Relaxed structures: Y2C3

A uniaxial stress strained Y2C3 along [001]. Positive strain is tensile. The atoms and the rest of the lattice relaxed, so that the only stress is the imposed one.

Y2C3 (I-43d), relaxed in PBEsol (GPAW):
{"group": "I-43d", "cell": {"a": 8.13}, "sites": [["C", "24d", 0, 0.25, 0.7927], ["Y", "16c", 0.0504, 0.4496, 0.5504]]}

Y2C3 (I-43d), +0.8% uniaxial strain along [001], relaxed in r2SCAN (VASP):
{"group": "I-42d", "cell": {"a": 8.231, "c": 8.309}, "sites": [["C", "8c", 0, 0, 0.4197], ["C", "8d", 0.044, 0.25, 0.125], ["C", "8d", 0.2058, 0.25, 0.125], ["Y", "16e", 0.0499, 0.2001, 0.8246]]}

Y2C3 (I-43d), +0.8% uniaxial strain along [001], relaxed in PBEsol (GPAW):
{"group": "I-42d", "cell": {"a": 8.118, "c": 8.195}, "sites": [["C", "8c", 0, 0, 0.4182], ["C", "8d", 0.0427, 0.25, 0.125], ["C", "8d", 0.2074, 0.25, 0.125], ["Y", "16e", 0.0502, 0.1997, 0.8244]]}

Y2C3 (I-43d), +1.6% uniaxial strain along [001], relaxed in r2SCAN (VASP):
{"group": "I-42d", "cell": {"a": 8.219, "c": 8.375}, "sites": [["C", "8c", 0, 0, 0.4201], ["C", "8d", 0.0439, 0.25, 0.125], ["C", "8d", 0.2057, 0.25, 0.125], ["Y", "16e", 0.0497, 0.2002, 0.8242]]}

Y2C3 (I-43d), +1.6% uniaxial strain along [001], relaxed in PBEsol (GPAW):
{"group": "I-42d", "cell": {"a": 8.107, "c": 8.26}, "sites": [["C", "8c", 0, 0, 0.4187], ["C", "8d", 0.0426, 0.25, 0.125], ["C", "8d", 0.2074, 0.25, 0.125], ["Y", "16e", 0.05, 0.1999, 0.8241]]}

Y2C3 (I-43d), +2.4% uniaxial strain along [001], relaxed in r2SCAN (VASP):
{"group": "I-42d", "cell": {"a": 8.207, "c": 8.441}, "sites": [["C", "8c", 0, 0, 0.4206], ["C", "8d", 0.0437, 0.25, 0.125], ["C", "8d", 0.2056, 0.25, 0.125], ["Y", "16e", 0.0495, 0.2004, 0.8237]]}

Y2C3 (I-43d), +2.4% uniaxial strain along [001], relaxed in PBEsol (GPAW):
{"group": "I-42d", "cell": {"a": 8.095, "c": 8.325}, "sites": [["C", "8c", 0, 0, 0.4192], ["C", "8d", 0.0426, 0.25, 0.125], ["C", "8d", 0.2075, 0.25, 0.125], ["Y", "16e", 0.0498, 0.1999, 0.8237]]}

Y2C3 (I-43d), +2.4% uniaxial strain along [001], other dimensions held, relaxed in r2SCAN (VASP):
{"group": "I-42d", "cell": {"a": 8.243, "c": 8.441}, "sites": [["C", "8c", 0, 0, 0.4206], ["C", "8d", 0.0439, 0.25, 0.125], ["C", "8d", 0.2053, 0.25, 0.125], ["Y", "16e", 0.0495, 0.2005, 0.8239]]}

Y2C3 (I-43d), +2.4% uniaxial strain along [001], other dimensions held, relaxed in PBEsol (GPAW):
{"group": "I-42d", "cell": {"a": 8.13, "c": 8.325}, "sites": [["C", "8c", 0, 0, 0.4192], ["C", "8d", 0.0428, 0.25, 0.125], ["C", "8d", 0.2071, 0.25, 0.125], ["Y", "16e", 0.0499, 0.1999, 0.8238]]}
